Relaxed structures: YMo6Se8

In YMo6Se8, one Se atom in 16 (next to 3 Mo and 1 Y) was replaced by P or Br. All runs used one cell of 30 atoms, in which the atoms and the lattice relaxed.

YMo6Se8 (R-3), relaxed in r2SCAN (our DFT code):
{"group": "R-3", "cell": {"a": 9.518, "c": 11.819}, "sites": [["Mo", "18f", 0.0172, 0.1692, 0.4063], ["Se", "6c", 0, 0, 0.2369], ["Se", "18f", 0.0049, 0.6267, 0.7486], ["Y", "3a", 0, 0, 0]]}

YMo6Se8 (R-3), relaxed in PBEsol (our DFT code):
{"group": "R-3", "cell": {"a": 9.322, "c": 11.751}, "sites": [["Mo", "18f", 0.019, 0.1738, 0.4046], ["Se", "6c", 0, 0, 0.2368], ["Se", "18f", 0.0087, 0.629, 0.751], ["Y", "3a", 0, 0, 0]]}

YMo6Se8 (R-3), relaxed in vdW-DF3-opt2 (Quantum ESPRESSO):
{"group": "R-3", "cell": {"a": 9.396, "c": 11.834}, "sites": [["Mo", "18f", 0.0185, 0.1725, 0.4053], ["Se", "6c", 0, 0, 0.2367], ["Se", "18f", 0.0094, 0.6298, 0.7508], ["Y", "3a", 0, 0, 0]]}

YMo6Se8 (R-3), relaxed in r2SCAN+SOC (our DFT code):
{"group": "R-3", "cell": {"a": 9.516, "c": 11.823}, "sites": [["Mo", "18f", 0.0173, 0.1692, 0.4063], ["Se", "6c", 0, 0, 0.237], ["Se", "18f", 0.0051, 0.6267, 0.7486], ["Y", "3a", 0, 0, 0]]}

YMo6Se8 (R-3), relaxed in HSE06 (our DFT code):
{"group": "R-3", "cell": {"a": 9.451, "c": 11.773}, "sites": [["Mo", "18f", 0.0179, 0.1694, 0.4065], ["Se", "6c", 0, 0, 0.2376], ["Se", "18f", 0.0052, 0.6264, 0.7492], ["Y", "3a", 0, 0, 0]]}

YMo6Se8 (R-3), relaxed in HISS (our DFT code):
{"group": "R-3", "cell": {"a": 9.454, "c": 11.75}, "sites": [["Mo", "18f", 0.0175, 0.1679, 0.4073], ["Se", "6c", 0, 0, 0.2378], ["Se", "18f", 0.0044, 0.6261, 0.7487], ["Y", "3a", 0, 0, 0]]}

P substituting for Se (next to 3 Mo and 1 Y) in YMo6Se8 (R-3), 1 in 16, relaxed in r2SCAN (our DFT code):
{"group": "R3", "cell": {"a": 9.496, "c": 23.605}, "sites": [["Mo", "9b", 0.017, 0.1687, 0.7969], ["Mo", "9b", 0.0178, 0.1693, 0.2967], ["Mo", "9b", 0.1689, 0.1509, 0.2014], ["Mo", "9b", 0.1692, 0.1529, 0.703], ["P", "3a", 0, 0, 0.1217], ["Se", "3a", 0, 0, 0.3813], ["Se", "3a", 0, 0, 0.6182], ["Se", "3a", 0, 0, 0.8821], ["Se", "9b", 0.0053, 0.6268, 0.6255], ["Se", "9b", 0.0059, 0.6305, 0.1244], ["Se", "9b", 0.0448, 0.3388, 0.208], ["Se", "9b", 0.0456, 0.3395, 0.7081], ["Y", "3a", 0, 0, 0.0044], ["Y", "3a", 0, 0, 0.5001]]}

P substituting for Se (next to 3 Mo and 1 Y) in YMo6Se8 (R-3), 1 in 16, relaxed in PBEsol (our DFT code):
{"group": "R3", "cell": {"a": 9.298, "c": 23.478}, "sites": [["Mo", "9b", 0.0183, 0.1732, 0.7978], ["Mo", "9b", 0.0198, 0.174, 0.2976], ["Mo", "9b", 0.1734, 0.1536, 0.2008], ["Mo", "9b", 0.1738, 0.1556, 0.7021], ["P", "3a", 0, 0, 0.1211], ["Se", "3a", 0, 0, 0.3816], ["Se", "3a", 0, 0, 0.6181], ["Se", "3a", 0, 0, 0.8822], ["Se", "9b", 0.0094, 0.6335, 0.1232], ["Se", "9b", 0.0096, 0.6294, 0.6241], ["Se", "9b", 0.0463, 0.3429, 0.2092], ["Se", "9b", 0.0468, 0.3433, 0.7096], ["Y", "3a", 0, 0, 0.0041], ["Y", "3a", 0, 0, 0.4999]]}

P substituting for Se (next to 3 Mo and 1 Y) in YMo6Se8 (R-3), 1 in 16, relaxed in vdW-DF3-opt2 (Quantum ESPRESSO):
{"group": "R3", "cell": {"a": 9.371, "c": 23.639}, "sites": [["Mo", "9b", 0.018, 0.1719, 0.7975], ["Mo", "9b", 0.0192, 0.1727, 0.2973], ["Mo", "9b", 0.1722, 0.1529, 0.201], ["Mo", "9b", 0.1725, 0.155, 0.7024], ["P", "3a", 0, 0, 0.1211], ["Se", "3a", 0, 0, 0.3815], ["Se", "3a", 0, 0, 0.6181], ["Se", "3a", 0, 0, 0.8823], ["Se", "9b", 0.0103, 0.6301, 0.6243], ["Se", "9b", 0.0103, 0.6342, 0.1233], ["Se", "9b", 0.0462, 0.3435, 0.2091], ["Se", "9b", 0.0467, 0.344, 0.7094], ["Y", "3a", 0, 0, 0.0042], ["Y", "3a", 0, 0, 0.5]]}

P substituting for Se (next to 3 Mo and 1 Y) in YMo6Se8 (R-3), 1 in 16, relaxed in r2SCAN+SOC (our DFT code):
{"group": "R3", "cell": {"a": 9.494, "c": 23.614}, "sites": [["Mo", "9b", 0.0171, 0.1686, 0.7969], ["Mo", "9b", 0.0179, 0.1693, 0.2967], ["Mo", "9b", 0.1688, 0.1509, 0.2014], ["Mo", "9b", 0.1693, 0.1528, 0.703], ["P", "3a", 0, 0, 0.1217], ["Se", "3a", 0, 0, 0.3813], ["Se", "3a", 0, 0, 0.6182], ["Se", "3a", 0, 0, 0.8821], ["Se", "9b", 0.0055, 0.6268, 0.6254], ["Se", "9b", 0.0062, 0.6305, 0.1244], ["Se", "9b", 0.045, 0.3389, 0.208], ["Se", "9b", 0.0458, 0.3398, 0.7082], ["Y", "3a", 0, 0, 0.0044], ["Y", "3a", 0, 0, 0.5001]]}

P substituting for Se (next to 3 Mo and 1 Y) in YMo6Se8 (R-3), 1 in 16, relaxed in HSE06 (our DFT code):
{"group": "R3", "cell": {"a": 9.425, "c": 23.529}, "sites": [["Mo", "9b", 0.0166, 0.8472, 0.2968], ["Mo", "9b", 0.0191, 0.8498, 0.7984], ["Mo", "9b", 0.1687, 0.0176, 0.2033], ["Mo", "9b", 0.1695, 0.0185, 0.7033], ["P", "3a", 0, 0, 0.8783], ["Se", "3a", 0, 0, 0.1183], ["Se", "3a", 0, 0, 0.3814], ["Se", "3a", 0, 0, 0.619], ["Se", "9b", 0.0057, 0.3788, 0.1247], ["Se", "9b", 0.0065, 0.3794, 0.625], ["Se", "9b", 0.0418, 0.7019, 0.2093], ["Se", "9b", 0.0461, 0.7071, 0.7082], ["Y", "3a", 0, 0, 0.4997], ["Y", "3a", 0, 0, 0.9961]]}

P substituting for Se (next to 3 Mo and 1 Y) in YMo6Se8 (R-3), 1 in 16, relaxed in HISS (our DFT code):
{"group": "R3", "cell": {"a": 9.429, "c": 23.478}, "sites": [["Mo", "9b", 0.0161, 0.8484, 0.2965], ["Mo", "9b", 0.0186, 0.8507, 0.7982], ["Mo", "9b", 0.1672, 0.0171, 0.2037], ["Mo", "9b", 0.168, 0.0181, 0.7035], ["P", "3a", 0, 0, 0.878], ["Se", "3a", 0, 0, 0.1184], ["Se", "3a", 0, 0, 0.3814], ["Se", "3a", 0, 0, 0.6192], ["Se", "9b", 0.0044, 0.3781, 0.1248], ["Se", "9b", 0.0059, 0.3788, 0.6253], ["Se", "9b", 0.0413, 0.702, 0.209], ["Se", "9b", 0.0454, 0.7076, 0.708], ["Y", "3a", 0, 0, 0.4996], ["Y", "3a", 0, 0, 0.9964]]}

Br substituting for Se (next to 3 Mo and 1 Y) in YMo6Se8 (R-3), 1 in 16, relaxed in r2SCAN (our DFT code):
{"group": "R3", "cell": {"a": 9.513, "c": 23.747}, "sites": [["Br", "3a", 0, 0, 0.1167], ["Mo", "9b", 0.0164, 0.1688, 0.2971], ["Mo", "9b", 0.017, 0.1692, 0.7963], ["Mo", "9b", 0.1691, 0.1514, 0.7034], ["Mo", "9b", 0.1693, 0.1527, 0.2049], ["Se", "3a", 0, 0, 0.3817], ["Se", "3a", 0, 0, 0.6188], ["Se", "3a", 0, 0, 0.8805], ["Se", "9b", 0.0048, 0.6272, 0.626], ["Se", "9b", 0.0053, 0.6271, 0.1263], ["Se", "9b", 0.044, 0.3375, 0.2077], ["Se", "9b", 0.046, 0.3394, 0.7072], ["Y", "3a", 0, 0, 0.5002], ["Y", "3a", 0, 0, 0.9952]]}

Br substituting for Se (next to 3 Mo and 1 Y) in YMo6Se8 (R-3), 1 in 16, relaxed in PBEsol (our DFT code):
{"group": "R3", "cell": {"a": 9.329, "c": 23.578}, "sites": [["Br", "3a", 0, 0, 0.1174], ["Mo", "9b", 0.0181, 0.1732, 0.2978], ["Mo", "9b", 0.0191, 0.1738, 0.7972], ["Mo", "9b", 0.1736, 0.154, 0.7026], ["Mo", "9b", 0.1737, 0.1553, 0.2038], ["Se", "3a", 0, 0, 0.3816], ["Se", "3a", 0, 0, 0.6187], ["Se", "3a", 0, 0, 0.8807], ["Se", "9b", 0.0083, 0.629, 0.6248], ["Se", "9b", 0.0091, 0.628, 0.1252], ["Se", "9b", 0.0462, 0.3415, 0.2088], ["Se", "9b", 0.0482, 0.3431, 0.7083], ["Y", "3a", 0, 0, 0.5002], ["Y", "3a", 0, 0, 0.996]]}

Br substituting for Se (next to 3 Mo and 1 Y) in YMo6Se8 (R-3), 1 in 16, relaxed in vdW-DF3-opt2 (Quantum ESPRESSO):
{"group": "R3", "cell": {"a": 9.399, "c": 23.752}, "sites": [["Br", "3a", 0, 0, 0.1169], ["Mo", "9b", 0.0176, 0.172, 0.2975], ["Mo", "9b", 0.0184, 0.1725, 0.7969], ["Mo", "9b", 0.1724, 0.1533, 0.7029], ["Mo", "9b", 0.1725, 0.1546, 0.2042], ["Se", "3a", 0, 0, 0.3817], ["Se", "3a", 0, 0, 0.6186], ["Se", "3a", 0, 0, 0.8807], ["Se", "9b", 0.0089, 0.6301, 0.6249], ["Se", "9b", 0.0097, 0.6293, 0.1253], ["Se", "9b", 0.0458, 0.3421, 0.2087], ["Se", "9b", 0.0478, 0.3438, 0.7082], ["Y", "3a", 0, 0, 0.5002], ["Y", "3a", 0, 0, 0.9958]]}

Br substituting for Se (next to 3 Mo and 1 Y) in YMo6Se8 (R-3), 1 in 16, relaxed in r2SCAN+SOC (our DFT code):
{"group": "R3", "cell": {"a": 9.512, "c": 23.75}, "sites": [["Br", "3a", 0, 0, 0.1167], ["Mo", "9b", 0.0164, 0.1688, 0.2971], ["Mo", "9b", 0.0169, 0.1692, 0.7963], ["Mo", "9b", 0.1691, 0.1514, 0.7034], ["Mo", "9b", 0.1694, 0.1527, 0.2049], ["Se", "3a", 0, 0, 0.3817], ["Se", "3a", 0, 0, 0.6188], ["Se", "3a", 0, 0, 0.8805], ["Se", "9b", 0.005, 0.6274, 0.626], ["Se", "9b", 0.0054, 0.6271, 0.1263], ["Se", "9b", 0.0442, 0.3377, 0.2077], ["Se", "9b", 0.0461, 0.3396, 0.7073], ["Y", "3a", 0, 0, 0.5001], ["Y", "3a", 0, 0, 0.9952]]}

Br substituting for Se (next to 3 Mo and 1 Y) in YMo6Se8 (R-3), 1 in 16, relaxed in HSE06 (our DFT code):
{"group": "R3", "cell": {"a": 9.452, "c": 23.641}, "sites": [["Br", "3a", 0, 0, 0.8827], ["Mo", "9b", 0.017, 0.8476, 0.7951], ["Mo", "9b", 0.0183, 0.8491, 0.2965], ["Mo", "9b", 0.1688, 0.0169, 0.703], ["Mo", "9b", 0.1693, 0.0176, 0.2038], ["Se", "3a", 0, 0, 0.1197], ["Se", "3a", 0, 0, 0.3809], ["Se", "3a", 0, 0, 0.6187], ["Se", "9b", 0.0042, 0.3777, 0.1253], ["Se", "9b", 0.0062, 0.3798, 0.6259], ["Se", "9b", 0.0444, 0.7063, 0.7075], ["Se", "9b", 0.0455, 0.7068, 0.2073], ["Y", "3a", 0, 0, 0.0047], ["Y", "3a", 0, 0, 0.4998]]}

Br substituting for Se (next to 3 Mo and 1 Y) in YMo6Se8 (R-3), 1 in 16, relaxed in HISS (our DFT code):
{"group": "R3", "cell": {"a": 9.453, "c": 23.596}, "sites": [["Br", "3a", 0, 0, 0.8829], ["Mo", "9b", 0.0165, 0.8484, 0.7947], ["Mo", "9b", 0.0178, 0.8501, 0.2962], ["Mo", "9b", 0.1673, 0.0165, 0.7034], ["Mo", "9b", 0.1677, 0.0169, 0.2041], ["Se", "3a", 0, 0, 0.1198], ["Se", "3a", 0, 0, 0.3809], ["Se", "3a", 0, 0, 0.6188], ["Se", "9b", 0.0034, 0.3768, 0.1256], ["Se", "9b", 0.0054, 0.3789, 0.6261], ["Se", "9b", 0.0437, 0.7063, 0.7072], ["Se", "9b", 0.0444, 0.7065, 0.2071], ["Y", "3a", 0, 0, 0.0047], ["Y", "3a", 0, 0, 0.4998]]}
